Relaxed structures: Mg2ZnO3

One point defect at a time was put into Mg2ZnO3: O vacancy (site 3 of 4); Mg vacancy (site 1 of 3); Zn vacancy. The perfect cell has 24 atoms. Its lattice was held, and the atoms relaxed.

Mg2ZnO3 (P2/m), relaxed in LDA (VASP):
{"group": "P2/m", "cell": {"a": 5.122, "b": 2.962, "c": 7.243, "beta": 90.03}, "sites": [["Mg", "1f", 0, 0.5, 0.5], ["Mg", "1g", 0.5, 0, 0.5], ["Mg", "2m", 0.1677, 0, 0.835], ["O", "1b", 0, 0.5, 0], ["O", "1d", 0.5, 0, 0], ["O", "2m", 0.1628, 0, 0.3375], ["O", "2n", 0.3296, 0.5, 0.6647], ["Zn", "2n", 0.3334, 0.5, 0.17]]}

A neutral O vacancy (site 3 of 4) in Mg2ZnO3 (P2/m), 24-atom cell, relaxed in LDA (VASP):
{"group": "C2/m", "cell": {"a": 10.243, "b": 5.923, "c": 8.869, "beta": 125.25}, "sites": [["Mg", "4h", 0, 0.2548, 0.5], ["Mg", "4i", 0.2487, 0.5, 0.4981], ["Mg", "8j", 0.1761, 0.2393, 0.1717], ["O", "2a", 0, 0, 0], ["O", "4e", 0.25, 0.25, 0], ["O", "4i", 0.1651, 0.5, 0.6615], ["O", "4i", 0.1668, 0, 0.6645], ["O", "8j", 0.088, 0.2494, 0.3358], ["Zn", "4i", 0.0665, 0.5, 0.8539], ["Zn", "4i", 0.0806, 0, 0.8289]]}

A neutral Mg vacancy (site 1 of 3) in Mg2ZnO3 (P2/m), 24-atom cell, spin-polarized, relaxed in LDA (VASP):
23
Lattice="-5.1217 2.9615 -0.0012 5.1217 2.9615 0.0012 -0.0018 -2.9615 -7.2431" pbc="T T T"
O 0.055 -1.407 -7.184
O -2.534 0 -7.224
O 2.461 0 -7.202
O 0.055 1.407 -7.184
Zn -1.677 -1.515 -6.087
Mg -4.283 0 -6.09
Zn -1.677 1.515 -6.087
Mg 0.85 0 -5.983
O -0.842 0 -4.782
O -3.403 1.465 -4.841
O 1.719 1.496 -4.84
O -0.83 2.962 -4.845
Mg 2.56 0 -3.673
Mg 2.58 2.962 -3.572
Mg -0.033 1.448 -3.538
Mg 5.089 1.514 -3.537
O 0.934 0 -2.475
O 3.346 1.404 -2.466
O -1.776 1.557 -2.468
O 0.814 2.962 -2.438
Zn -3.417 1.484 -1.243
Zn 1.705 1.478 -1.241
Mg -0.864 2.962 -1.205
